Crystal record: MoWTi2O8 (C2)

This crystal was modelled from WTiO4 (Pmn21; itself made from TiO2 by substitution) by replacing 50% of the W by Mo in an ordered pattern.

How was it computed?
Structure relaxed by PBE in the program VASP. Also run on that structure: r2SCAN (VASP). Relaxed separately: the machine-learned potential PET-OMat-S.

Computing times, on virtual CPUs of a shared server
Method | k-points | Work | Runs | Total CPU time
PBE (VASP) | 6×6×5 | 3 cells of 12 atoms, relaxed | 24 | 13 h
r2SCAN (VASP) | 6×6×5 | 3 cells of 12 atoms, fixed geometry | 8 | 8.6 h
HSE06 (VASP) | 3×3×3 | 3 cells of 12 atoms, fixed geometry | 3 | 19 h
PET-OMat-S | n/a | 3 cells of 12 atoms, relaxed, some with phonons and elastic constants | 119 | 1.2 min
This crystal was computed as one of a series. A total includes any relaxation, mostly from another method's geometry, and further runs for band edges, spin states, other properties or references, whose cells and meshes can differ.

PBE often misses the gap of magnetic compounds like this one. The spins were started parallel, and another order may lie lower.

Where are the atoms?
data_MoWTi2O8
_symmetry_space_group_name_H-M 'C2'
_symmetry_Int_Tables_number 5
_cell_length_a 7.369
_cell_length_b 8.839
_cell_length_c 7.355
_cell_angle_alpha 90
_cell_angle_beta 114.48
_cell_angle_gamma 90
loop_
_atom_site_label
_atom_site_fract_x
_atom_site_fract_y
_atom_site_fract_z
O1 0.2553 0.0345 0.2532
O2 0.3729 0.3768 0.1271
O3 0.1256 0.3773 0.3748
O4 0 0.2101 0
O5 0 0.7099 0.5
Ti1 0.2501 0.2608 0.2472
Mo1 0 0.9908 0
W1 0 0.4904 0.5

What is known of its stability?
At 0 K, PET-OMat-S finds it unstable, with imaginary vibration in a supercell of 48 atoms (down to 106i cm⁻¹). Its PBE energy of mixing from WTiO4 and MoTiO4 in the Imm2 structure is −6 meV/atom.

What does the calculation predict?
Property | Method and value
Formation energy (eV/atom) | PBE gives −2.333
Spin moment per atom (μB) | PBE gives 0.23, r2SCAN gives 0.33
Volume per atom (Å³) | PBE gives 18.17, PET-OMat-S gives 18.66
Bulk modulus (GPa) | PET-OMat-S gives 92

It has no band gap in PBE, and the states at the Fermi level are mainly Ti d, W d and Mo d.